Relaxed structures: KNaCdSnS4

In KNaCdSnS4, one Cd atom in 4 was replaced by Ga or Au. All runs used one cell of 32 atoms, in which the atoms and the lattice relaxed.

KNaCdSnS4 (I-4), relaxed in r2SCAN (our DFT code):
{"group": "I-4", "cell": {"a": 7.008, "c": 8.722}, "sites": [["Cd", "2c", 0, 0.5, 0.25], ["K", "2a", 0, 0, 0], ["Na", "2d", 0, 0.5, 0.75], ["S", "8g", 0.1912, 0.2161, 0.3522], ["Sn", "2b", 0, 0, 0.5]]}

KNaCdSnS4 (I-4), relaxed in r2SCAN+D3(BJ)-ATM (our DFT code):
{"group": "I-4", "cell": {"a": 6.998, "c": 8.531}, "sites": [["Cd", "2c", 0, 0.5, 0.25], ["K", "2a", 0, 0, 0], ["Na", "2d", 0, 0.5, 0.75], ["S", "8g", 0.1928, 0.2158, 0.3505], ["Sn", "2b", 0, 0, 0.5]]}

KNaCdSnS4 (I-4), relaxed in HSEsol (our DFT code):
{"group": "I-4", "cell": {"a": 6.93, "c": 8.721}, "sites": [["Cd", "2c", 0, 0.5, 0.25], ["K", "2a", 0, 0, 0], ["Na", "2d", 0, 0.5, 0.75], ["S", "8g", 0.1909, 0.2175, 0.3534], ["Sn", "2b", 0, 0, 0.5]]}

KNaCdSnS4 (I-4), relaxed in vdW-DF-cx (SIESTA):
{"group": "I-4", "cell": {"a": 7.086, "c": 8.328}, "sites": [["Cd", "2c", 0, 0.5, 0.25], ["K", "2a", 0, 0, 0], ["Na", "2d", 0, 0.5, 0.75], ["S", "8g", 0.1946, 0.2184, 0.3466], ["Sn", "2b", 0, 0, 0.5]]}

Ga substituting for Cd in KNaCdSnS4 (I-4), 1 in 4, relaxed in r2SCAN (our DFT code):
{"group": "I-4", "cell": {"a": 9.821, "c": 17.862}, "sites": [["Cd", "2a", 0, 0, 0], ["Cd", "2b", 0, 0, 0.5], ["Cd", "2c", 0, 0.5, 0.25], ["Ga", "2d", 0, 0.5, 0.75], ["K", "8g", 0.2342, 0.2367, 0.3718], ["Na", "4e", 0, 0, 0.2146], ["Na", "4f", 0, 0.5, 0.0141], ["S", "8g", 0.033, 0.7096, 0.8048], ["S", "8g", 0.0398, 0.2249, 0.0697], ["S", "8g", 0.047, 0.2431, 0.543], ["S", "8g", 0.0533, 0.7481, 0.2931], ["Sn", "8g", 0.2383, 0.2505, 0.6271]]}

Ga substituting for Cd in KNaCdSnS4 (I-4), 1 in 4, relaxed in PBEsol (our DFT code):
{"group": "I-4", "cell": {"a": 9.767, "c": 17.722}, "sites": [["Cd", "2a", 0, 0, 0], ["Cd", "2b", 0, 0, 0.5], ["Cd", "2c", 0, 0.5, 0.25], ["Ga", "2d", 0, 0.5, 0.75], ["K", "8g", 0.2319, 0.2353, 0.3711], ["Na", "4e", 0, 0, 0.2126], ["Na", "4f", 0, 0.5, 0.0142], ["S", "8g", 0.0306, 0.7105, 0.8051], ["S", "8g", 0.0367, 0.2238, 0.0701], ["S", "8g", 0.0465, 0.242, 0.5427], ["S", "8g", 0.0535, 0.7467, 0.2918], ["Sn", "8g", 0.2395, 0.2511, 0.6271]]}

Ga substituting for Cd in KNaCdSnS4 (I-4), 1 in 4, relaxed in r2SCAN+D3(BJ)-ATM (our DFT code):
{"group": "I-4", "cell": {"a": 9.805, "c": 17.485}, "sites": [["Cd", "2a", 0, 0, 0], ["Cd", "2b", 0, 0, 0.5], ["Cd", "2c", 0, 0.5, 0.25], ["Ga", "2d", 0, 0.5, 0.75], ["K", "8g", 0.2355, 0.2377, 0.3727], ["Na", "4e", 0, 0, 0.2142], ["Na", "4f", 0, 0.5, 0.0147], ["S", "8g", 0.033, 0.7109, 0.8044], ["S", "8g", 0.0402, 0.2267, 0.0683], ["S", "8g", 0.0455, 0.2441, 0.542], ["S", "8g", 0.0514, 0.7491, 0.2926], ["Sn", "8g", 0.2379, 0.2498, 0.6269]]}

Ga substituting for Cd in KNaCdSnS4 (I-4), 1 in 4, relaxed in HSE06 (our DFT code):
{"group": "I-4", "cell": {"a": 9.768, "c": 18.454}, "sites": [["Cd", "2a", 0, 0, 0], ["Cd", "2b", 0, 0, 0.5], ["Cd", "2c", 0, 0.5, 0.25], ["Ga", "2d", 0, 0.5, 0.75], ["K", "8g", 0.2344, 0.2385, 0.3707], ["Na", "4e", 0, 0, 0.2207], ["Na", "4f", 0, 0.5, 0.012], ["S", "8g", 0.0342, 0.7092, 0.8052], ["S", "8g", 0.0414, 0.2245, 0.0696], ["S", "8g", 0.0463, 0.2415, 0.5466], ["S", "8g", 0.0545, 0.747, 0.2948], ["Sn", "8g", 0.2385, 0.251, 0.6273]]}

Ga substituting for Cd in KNaCdSnS4 (I-4), 1 in 4, relaxed in vdW-DF-cx (SIESTA):
{"group": "I-4", "cell": {"a": 9.944, "c": 17.048}, "sites": [["Cd", "2a", 0, 0, 0], ["Cd", "2b", 0, 0, 0.5], ["Cd", "2c", 0, 0.5, 0.25], ["Ga", "2d", 0, 0.5, 0.75], ["K", "8g", 0.234, 0.2362, 0.3718], ["Na", "4e", 0, 0, 0.2087], ["Na", "4f", 0, 0.5, 0.0129], ["S", "8g", 0.0313, 0.7132, 0.8039], ["S", "8g", 0.0362, 0.2268, 0.0674], ["S", "8g", 0.0428, 0.243, 0.5393], ["S", "8g", 0.0498, 0.748, 0.2895], ["Sn", "8g", 0.2387, 0.2486, 0.6261]]}

Au substituting for Cd in KNaCdSnS4 (I-4), 1 in 4, spin-polarized, relaxed in r2SCAN (our DFT code):
{"group": "I-4", "cell": {"a": 9.915, "c": 17.11}, "sites": [["Au", "2d", 0, 0.5, 0.75], ["Cd", "2a", 0, 0, 0], ["Cd", "2b", 0, 0, 0.5], ["Cd", "2c", 0, 0.5, 0.25], ["K", "8g", 0.2362, 0.2582, 0.8767], ["Na", "4e", 0, 0, 0.2524], ["Na", "4f", 0, 0.5, 0.0165], ["S", "8g", 0.0372, 0.737, 0.3055], ["S", "8g", 0.0446, 0.2315, 0.0578], ["S", "8g", 0.0514, 0.2414, 0.5473], ["S", "8g", 0.0555, 0.7342, 0.7861], ["Sn", "8g", 0.2472, 0.2502, 0.629]]}

Au substituting for Cd in KNaCdSnS4 (I-4), 1 in 4, spin-polarized, relaxed in PBEsol (our DFT code):
{"group": "I-4", "cell": {"a": 9.855, "c": 16.972}, "sites": [["Au", "2d", 0, 0.5, 0.75], ["Cd", "2a", 0, 0, 0], ["Cd", "2b", 0, 0, 0.5], ["Cd", "2c", 0, 0.5, 0.25], ["K", "8g", 0.2326, 0.2602, 0.8783], ["Na", "4e", 0, 0, 0.2537], ["Na", "4f", 0, 0.5, 0.0218], ["S", "8g", 0.0323, 0.7351, 0.3075], ["S", "8g", 0.042, 0.23, 0.0586], ["S", "8g", 0.0514, 0.241, 0.5461], ["S", "8g", 0.0563, 0.7331, 0.7838], ["Sn", "8g", 0.2475, 0.2496, 0.6294]]}

Au substituting for Cd in KNaCdSnS4 (I-4), 1 in 4, spin-polarized, relaxed in r2SCAN+D3(BJ)-ATM (our DFT code):
{"group": "I-4", "cell": {"a": 9.895, "c": 16.781}, "sites": [["Au", "2d", 0, 0.5, 0.75], ["Cd", "2a", 0, 0, 0], ["Cd", "2b", 0, 0, 0.5], ["Cd", "2c", 0, 0.5, 0.25], ["K", "8g", 0.2373, 0.2573, 0.8771], ["Na", "4e", 0, 0, 0.2512], ["Na", "4f", 0, 0.5, 0.0155], ["S", "8g", 0.0373, 0.7382, 0.3043], ["S", "8g", 0.0444, 0.2328, 0.0569], ["S", "8g", 0.0505, 0.2421, 0.5464], ["S", "8g", 0.0537, 0.7348, 0.7859], ["Sn", "8g", 0.2469, 0.2504, 0.629]]}

Au substituting for Cd in KNaCdSnS4 (I-4), 1 in 4, spin-polarized, relaxed in HSEsol (our DFT code):
{"group": "I-4", "cell": {"a": 9.811, "c": 17.034}, "sites": [["Au", "2d", 0, 0.5, 0.75], ["Cd", "2a", 0, 0, 0], ["Cd", "2b", 0, 0, 0.5], ["Cd", "2c", 0, 0.5, 0.25], ["K", "8g", 0.234, 0.2587, 0.877], ["Na", "4e", 0, 0, 0.2541], ["Na", "4f", 0, 0.5, 0.0189], ["S", "8g", 0.035, 0.7355, 0.307], ["S", "8g", 0.0441, 0.2303, 0.0587], ["S", "8g", 0.0513, 0.2408, 0.5478], ["S", "8g", 0.0569, 0.7337, 0.785], ["Sn", "8g", 0.2473, 0.2499, 0.6294]]}

Au substituting for Cd in KNaCdSnS4 (I-4), 1 in 4, spin-polarized, relaxed in HSE06 (our DFT code):
{"group": "I-4", "cell": {"a": 9.867, "c": 17.589}, "sites": [["Au", "2d", 0, 0.5, 0.75], ["Cd", "2a", 0, 0, 0], ["Cd", "2b", 0, 0, 0.5], ["Cd", "2c", 0, 0.5, 0.25], ["K", "8g", 0.2348, 0.2591, 0.875], ["Na", "4e", 0, 0, 0.2541], ["Na", "4f", 0, 0.5, 0.0167], ["S", "8g", 0.0368, 0.7357, 0.3073], ["S", "8g", 0.0445, 0.2302, 0.0596], ["S", "8g", 0.0516, 0.2406, 0.5494], ["S", "8g", 0.0576, 0.7338, 0.7869], ["Sn", "8g", 0.2475, 0.25, 0.629]]}

Au substituting for Cd in KNaCdSnS4 (I-4), 1 in 4, spin-polarized, relaxed in vdW-DF-cx (SIESTA):
{"group": "I-4", "cell": {"a": 10.015, "c": 16.445}, "sites": [["Au", "2d", 0, 0.5, 0.75], ["Cd", "2a", 0, 0, 0], ["Cd", "2b", 0, 0, 0.5], ["Cd", "2c", 0, 0.5, 0.25], ["K", "8g", 0.2361, 0.2572, 0.878], ["Na", "4e", 0, 0, 0.2512], ["Na", "4f", 0, 0.5, 0.0165], ["S", "8g", 0.0341, 0.7374, 0.3038], ["S", "8g", 0.042, 0.233, 0.0549], ["S", "8g", 0.0486, 0.2414, 0.5443], ["S", "8g", 0.0519, 0.7355, 0.7839], ["Sn", "8g", 0.2473, 0.2501, 0.6289]]}
